Relaxed structures: YCuO2

In YCuO2, every Y atom was replaced by Lu or Bi. Each began in the structure of YCuO2, and the atoms and the lattice relaxed within its symmetry.

LuCuO2 (P63/mmc), relaxed in LDA (GPAW):
{"group": "P6_3/mmc", "cell": {"a": 3.378, "c": 11.255}, "sites": [["Cu", "2c", "1/3", "2/3", 0.25], ["Lu", "2a", 0, 0, 0], ["O", "4f", "1/3", "2/3", 0.0905]]}

LuCuO2 (P63/mmc), relaxed in PBEsol+U (SIESTA):
{"group": "P6_3/mmc", "cell": {"a": 3.418, "c": 11.444}, "sites": [["Cu", "2c", "1/3", "2/3", 0.25], ["Lu", "2a", 0, 0, 0], ["O", "4f", "1/3", "2/3", 0.0898]]}

BiCuO2 (P63/mmc), unstable to distortion according to a learned potential, relaxed in PBEsol (VASP):
{"group": "P6_3/mmc", "cell": {"a": 3.707, "c": 11.487}, "sites": [["Bi", "2a", 0, 0, 0], ["Cu", "2c", "1/3", "2/3", 0.25], ["O", "4f", "1/3", "2/3", 0.0933]]}

BiCuO2 (P63/mmc), unstable to distortion according to a learned potential, relaxed in LDA (GPAW):
{"group": "P6_3/mmc", "cell": {"a": 3.669, "c": 11.369}, "sites": [["Bi", "2a", 0, 0, 0], ["Cu", "2c", "1/3", "2/3", 0.25], ["O", "4f", "1/3", "2/3", 0.0931]]}

BiCuO2 (P63/mmc), unstable to distortion according to a learned potential, relaxed in PBEsol+U (SIESTA):
{"group": "P6_3/mmc", "cell": {"a": 3.707, "c": 11.618}, "sites": [["Bi", "2a", 0, 0, 0], ["Cu", "2c", "1/3", "2/3", 0.25], ["O", "4f", "1/3", "2/3", 0.0934]]}

LuCuO2 (P63/mmc), held on the lattice of YCuO2, relaxed in PBEsol (VASP):
{"group": "P6_3/mmc", "cell": {"a": 3.512, "c": 11.285}, "sites": [["Cu", "2c", "1/3", "2/3", 0.25], ["Lu", "2a", 0, 0, 0], ["O", "4f", "1/3", "2/3", 0.0887]]}

LuCuO2 (P63/mmc), held on the lattice of YCuO2, relaxed in LDA (GPAW):
{"group": "P6_3/mmc", "cell": {"a": 3.469, "c": 11.177}, "sites": [["Cu", "2c", "1/3", "2/3", 0.25], ["Lu", "2a", 0, 0, 0], ["O", "4f", "1/3", "2/3", 0.0887]]}

LuCuO2 (P63/mmc), held on the lattice of YCuO2, relaxed in r2SCAN (VASP):
{"group": "P6_3/mmc", "cell": {"a": 3.531, "c": 11.368}, "sites": [["Cu", "2c", "1/3", "2/3", 0.25], ["Lu", "2a", 0, 0, 0], ["O", "4f", "1/3", "2/3", 0.0888]]}

LuCuO2 (P63/mmc), held on the lattice of YCuO2, relaxed in PBEsol+U (SIESTA):
{"group": "P6_3/mmc", "cell": {"a": 3.513, "c": 11.401}, "sites": [["Cu", "2c", "1/3", "2/3", 0.25], ["Lu", "2a", 0, 0, 0], ["O", "4f", "1/3", "2/3", 0.0881]]}
